Relaxed structures: WMoSSe3

Biaxial strain was applied to WMoSSe3 in the (0001) plane. Positive strain is tensile. The atoms and the rest of the lattice relaxed, so that the only stress is the imposed one.

WMoSSe3 (P3m1), -2% biaxial strain in the (0001) plane, relaxed in PBE+D3(BJ) (VASP):
{"group": "P3m1", "cell": {"a": 3.18, "c": 12.7}, "sites": [["Mo", "1a", 0, 0, 0.7476], ["S", "1a", 0, 0, 0.3796], ["Se", "1a", 0, 0, 0.1205], ["Se", "1c", "2/3", "1/3", 0.6128], ["Se", "1c", "2/3", "1/3", 0.8823], ["W", "1c", "2/3", "1/3", 0.2572]]}

WMoSSe3 (P3m1), -1% biaxial strain in the (0001) plane, relaxed in PBE+D3(BJ) (VASP):
{"group": "P3m1", "cell": {"a": 3.213, "c": 12.651}, "sites": [["Mo", "1a", 0, 0, 0.7477], ["S", "1a", 0, 0, 0.3791], ["Se", "1a", 0, 0, 0.121], ["Se", "1c", "2/3", "1/3", 0.6132], ["Se", "1c", "2/3", "1/3", 0.8819], ["W", "1c", "2/3", "1/3", 0.2572]]}

WMoSSe3 (P3m1), +1% biaxial strain in the (0001) plane, relaxed in PBE+D3(BJ) (VASP):
{"group": "P3m1", "cell": {"a": 3.278, "c": 12.555}, "sites": [["Mo", "1a", 0, 0, 0.7477], ["S", "1a", 0, 0, 0.3781], ["Se", "1a", 0, 0, 0.1218], ["Se", "1c", "2/3", "1/3", 0.6142], ["Se", "1c", "2/3", "1/3", 0.8811], ["W", "1c", "2/3", "1/3", 0.2571]]}

WMoSSe3 (P3m1), +2% biaxial strain in the (0001) plane, relaxed in PBE+D3(BJ) (VASP):
{"group": "P3m1", "cell": {"a": 3.31, "c": 12.508}, "sites": [["Mo", "1a", 0, 0, 0.7478], ["S", "1a", 0, 0, 0.3776], ["Se", "1a", 0, 0, 0.1222], ["Se", "1c", "2/3", "1/3", 0.6146], ["Se", "1c", "2/3", "1/3", 0.8807], ["W", "1c", "2/3", "1/3", 0.2571]]}

WMoSSe3 (P3m1), +2% biaxial strain in the (0001) plane, other dimensions held, relaxed in PBE+D3(BJ) (VASP):
{"group": "P3m1", "cell": {"a": 3.31, "c": 12.601}, "sites": [["Mo", "1a", 0, 0, 0.7478], ["S", "1a", 0, 0, 0.3768], ["Se", "1a", 0, 0, 0.123], ["Se", "1c", "2/3", "1/3", 0.6155], ["Se", "1c", "2/3", "1/3", 0.8798], ["W", "1c", "2/3", "1/3", 0.2571]]}
